HgAlGaS4 (I-4)

HgAlGaS4 was derived from HgGa2S4 (I-4) by making a 1 + 1 superlattice of Ga and Al (001) planes.

How was it computed?
PBEsol: plane-wave DFT (VASP), gave the structure
G0W0@PBEsol: many-body GW (VASP), at the PBEsol geometry
MACE-MPA-0: machine-learned potential, relaxed for itself

Computing times, on virtual CPUs of a shared server
Method | k-points | One run
PBEsol (VASP) | 5×5×5 | not given
r2SCAN+D3(BJ) (GPAW) | 5×5×5 | 4.6 min on 4 CPUs
HSE06@PBE (GPAW) | 3×3×3 | 1.7 min on 2 CPUs
G0W0@PBEsol (VASP) | 3×3×3 | not given
MACE-MPA-0 | n/a | under 1 s on 1 CPU
One run is the wall time to compute the 7-atom cell from scratch, at fixed geometry with those k-points, plus any analysis of its bands, orbitals and charges, which differs between methods.

The G0W0@PBEsol gap is rough, as its k-mesh is coarse. Spin-orbit coupling is left out of the properties listed below, though the crystal holds Hg. The formation energy's elemental references include the S8 molecule.

Where are the atoms?
The crystal is tetragonal (I-4). Its primitive cell in extended XYZ format, in Å:
7
Lattice="5.5213 0 0 0 5.5213 0 2.7606 2.7606 5.0818" pbc="T T T"
S 1.499 1.487 1.416
S 4.248 6.783 3.666
S 6.795 4.26 3.666
S 4.022 4.034 1.416
Al 5.521 2.761 2.541
Ga 2.761 2.761 0
Hg 0 0 0

What does the calculation predict?
Property | Method and value
Band gap (eV) | PBEsol gives 1.79, G0W0@PBEsol gives 2.91
Formation energy (eV/atom) | PBEsol gives −0.709, MACE-MPA-0 gives −0.693
Volume per atom (Å³) | PBEsol gives 22.13, MACE-MPA-0 gives 23.65
Bulk modulus (GPa) | MACE-MPA-0 gives 40
Harmonic-mean electron mass (m_e) | PBEsol gives 0.207
Harmonic-mean hole mass (m_e) | PBEsol gives 0.41

In PBEsol the gap is direct; the valence edge is mainly S p; the conduction edge is mainly Hg s, S s and S p.

What is known of its stability?
At 0 K, MACE-MPA-0 finds no imaginary vibration in a supercell of 56 atoms.